Computed properties of KAgZn3O4 (Cm)

KAgZn3O4 was derived from KLiZn3O4 (Cm) by replacing Li by Ag.

Method
We optimised the atoms and lattice with plane-wave r2SCAN in our DFT code, keeping the symmetry. We then ran the hybrid HSE06 (VASP) and PBEsol+U (VASP; U = 7.5 eV on Zn d) on the result. For comparison we relaxed it with PBEsol (our DFT code).

Computing times, on virtual CPUs of a shared AMD EPYC server
Method | k-points | One run
r2SCAN (our DFT code) | 8×8×8 | 3 min on 1 CPU
PBEsol (our DFT code) | 8×8×8 | 2.1 min on 1 CPU
PBEsol+U (VASP) | 8×8×8 | not given
r2SCAN+D4 (our DFT code) | 8×8×8 | 1.7 min on 1 CPU
HSE06 (VASP) | 4×4×4 | not given
DD-RSH-CAM (VASP) | 4×4×4 | not given
One run is the wall time to compute the 9-atom cell from scratch, at fixed geometry with those k-points, plus any analysis of its bands, orbitals and charges, which differs between methods. One run of DD-RSH-CAM (VASP) leaves out the run for its permittivity.

Structure
The crystal is monoclinic (Cm). Its primitive cell in extended XYZ format, in Å:
9
Lattice="0 -3.2964 0 -6.1717 1.6482 0.1274 0.0569 1.6482 -5.9563" pbc="T T T"
Ag -3.401 1.648 -4.463
O -5.403 1.648 -3.574
O -3.859 0 -1.154
O -1.892 0 -5.153
O -1.146 -1.648 -2.22
K -6.144 -1.648 0.114
Zn -1.266 0 -3.336
Zn -5.108 0 -2.584
Zn -2.757 -1.648 -1.008

Zn has 4 O at 1.90 to 2.26 Å; Ag has 3 O at 2.19 to 2.34 Å.

Stability
At 0 K, r2SCAN finds it unstable, with imaginary vibration at the zone centre (down to 42i cm⁻¹).

Properties
Property | r2SCAN | HSE06 | PBEsol | PBEsol+U
Band gap (eV) | 0.75 | 1.81 | 0.32 | 0.48
Formation energy (eV/atom) | −1.306 | n/a | −1.159 | n/a
Volume per atom (Å³) | 13.46 | n/a | 13.31 | n/a
Harmonic-mean electron mass (m_e) | 0.261 | n/a | 0.197 | n/a
Highest TO phonon at Γ (cm⁻¹) | 603 | n/a | 580 | n/a

In r2SCAN the gap is direct; the valence edge is mainly O p and Ag d. The hybrid DD-RSH-CAM in the program VASP disagrees on the band gap, giving 2.98 eV.